Relaxed structures: InAlO3

Films of InAlO3 with (100) faces were cut to different thicknesses. Each has the bulk's composition, and bare surfaces. Indices refer to the conventional cell of the ordered crystal (C2/m). The in-plane lattice was held at the bulk's, and all atoms relaxed.

InAlO3 (C2/m), relaxed in PBEsol (Quantum ESPRESSO):
{"group": "C2/m", "cell": {"a": 12.827, "b": 3.168, "c": 5.912, "beta": 101.2}, "sites": [["Al", "4i", 0.0884, 0, 0.7912], ["In", "4i", 0.1526, 0.5, 0.3111], ["O", "4i", 0.0201, 0.5, 0.748], ["O", "4i", 0.1545, 0, 0.081], ["O", "4i", 0.1699, 0, 0.575]]}

The (100) surface of InAlO3 (C2/m), 6.3 Å film, relaxed in PBEsol (Quantum ESPRESSO):
10
Lattice="3.1675 0 0 0 5.9124 0 0 0 17.2788" pbc="T T F"
O 1.584 1.341 6.556
O 1.584 4.104 6.557
In 0 2.722 6.862
Al 1.584 5.679 7.385
O 0 5.679 8.265
O 0 2.723 9.014
Al 1.584 2.723 9.894
In 0 5.679 10.417
O 1.584 1.148 10.722
O 1.584 4.297 10.722
